Monoclinic K3NaAu2Sb2 from first principles

The starting structure is a calculated one from the Open Quantum Materials Database.

We optimised the atoms and lattice with plane-wave PBEsol in VASP, keeping the symmetry. We then ran the hybrid HSE06 (VASP) and v2-sregTM (VASP) on the result. For comparison we relaxed it with the machine-learned potential SevenNet-0.

Computing times, on virtual CPUs of a shared Intel Xeon server
Method | k-points | One run
PBEsol (VASP) | 5×4×4 | not given
v2-sregTM (VASP) | 5×4×4 | not given
r2SCAN (GPAW) | 5×4×4 | 16 min on 8 CPUs
DSH (VASP) | 3×2×2 | not given
HSE06 (VASP) | 3×3×3 | not given
SevenNet-0 | n/a | under 1 s on 1 CPU
One run is the wall time to compute the 8-atom cell from scratch, at fixed geometry with those k-points, plus any analysis of its bands, orbitals and charges, which differs between methods. One run of DSH (VASP) leaves out the run for its permittivity. Semilocal runs correct the energies, forces and stresses of HSE06 (VASP) for a coarse k-mesh, and a single run's time leaves them out.

Spin-orbit coupling is left out of the properties listed below, though the crystal holds Sb. v2-sregTM is a simplified and regularised form of Tao and Mo's meta-GGA. v2-sregTM typically makes a semiconductor's gap 0.9 eV too narrow. The HSE06 k-mesh is coarse, which can put its gap about 0.05 eV off.

The crystal is monoclinic (Pm). Its primitive cell in POSCAR format:
K3NaAu2Sb2
1.0
6.198 0 -0.0334
0 6.244 0
-1.768 0 6.4112
Na K Sb Au
1 3 2 2
Direct
0.6885 0.5 0.6439
0.9904 0 0.0025
0.3598 0 0.676
0.0493 0.5 0.3212
0.7915 0 0.4511
0.2694 0.5 0.879
0.517 0.2501 0.1754
0.517 0.7499 0.1754

Property | PBEsol | HSE06 | SevenNet-0 | v2-sregTM
Band gap (eV) | 0.68 | 1.20 | n/a | 0.82
Formation energy (eV/atom) | −0.447 | n/a | −0.515 | n/a
Volume per atom (Å³) | 30.97 | n/a | 32.81 | n/a
Bulk modulus (GPa) | 21 | n/a | 15 | n/a
Harmonic-mean electron mass (m_e) | 0.268 | 0.275 | n/a | 0.285
Harmonic-mean hole mass (m_e) | 0.88 | 0.92 | n/a | 0.96
Shear modulus (GPa) | 9 | n/a | 4 | n/a
Debye temperature from elasticity (K) | 142 | n/a | 100 | n/a
Highest TO phonon at Γ (cm⁻¹) | 187 | n/a | 172 | n/a

In PBEsol the gap is indirect; the valence edge is mainly Sb p and Au d.

At 0 K, PBEsol finds no imaginary vibration at the zone centre.